Relaxed structures: BP

One point defect at a time was put into BP: B-on-P antisite; B vacancy; Cu interstitial. The perfect cell has 36 atoms. Its lattice was held, and the atoms relaxed.

A neutral B-on-P antisite in BP (P63mc), 36-atom cell, spin-polarized, relaxed in LDA (VASP):
{"group": "R3m", "cell": {"a": 9.492, "c": 15.751}, "sites": [["B", "3a", 0, 0, 0.0464], ["B", "3a", 0, 0, 0.3886], ["B", "3a", 0, 0, 0.7208], ["B", "3a", 0, 0, 0.9347], ["B", "9b", 0.2066, 0.1033, 0.8903], ["B", "9b", 0.222, 0.444, 0.2218], ["B", "9b", 0.2221, 0.1111, 0.2213], ["B", "18c", 0.0002, 0.3329, 0.7219], ["P", "3a", 0, 0, 0.2643], ["P", "3a", 0, 0, 0.5972], ["P", "9b", 0.219, 0.1095, 0.0964], ["P", "9b", 0.2202, 0.1101, 0.766], ["P", "9b", 0.2221, 0.4442, 0.0977], ["P", "18c", 0.0001, 0.3297, 0.931]]}

A neutral B vacancy in BP (P63mc), 36-atom cell, spin-polarized, relaxed in LDA (VASP):
{"group": "R3m", "cell": {"a": 9.492, "c": 15.751}, "sites": [["B", "3a", 0, 0, 0.3886], ["B", "3a", 0, 0, 0.7213], ["B", "9b", 0.2202, 0.1101, 0.8885], ["B", "9b", 0.2218, 0.4436, 0.8885], ["B", "9b", 0.2221, 0.4442, 0.2218], ["B", "18c", 0.0004, 0.3313, 0.0549], ["P", "3a", 0, 0, 0.2645], ["P", "3a", 0, 0, 0.597], ["P", "3a", 0, 0, 0.9334], ["P", "9b", 0.2211, 0.1105, 0.7645], ["P", "9b", 0.2219, 0.4439, 0.7652], ["P", "9b", 0.2222, 0.4443, 0.0973], ["P", "18c", 0.0008, 0.3336, 0.5971]]}

A neutral Cu interstitial in BP (P63mc), 36-atom cell, relaxed in LDA (VASP):
{"group": "R3m", "cell": {"a": 9.492, "c": 15.751}, "sites": [["B", "9b", 0.1019, 0.551, 0.6672], ["B", "9b", 0.11, 0.2199, 0.6654], ["B", "9b", 0.1111, 0.2221, 0.3321], ["B", "9b", 0.2177, 0.1089, 0.1658], ["B", "9b", 0.2211, 0.4423, 0.498], ["B", "9b", 0.2216, 0.1108, 0.4995], ["Cu", "3a", 0, 0, 0.958], ["P", "9b", 0.1057, 0.5529, 0.539], ["P", "9b", 0.1107, 0.5554, 0.8748], ["P", "9b", 0.1109, 0.2219, 0.5412], ["P", "9b", 0.2176, 0.1088, 0.3756], ["P", "9b", 0.2185, 0.4369, 0.7104], ["P", "9b", 0.2218, 0.4437, 0.374]]}
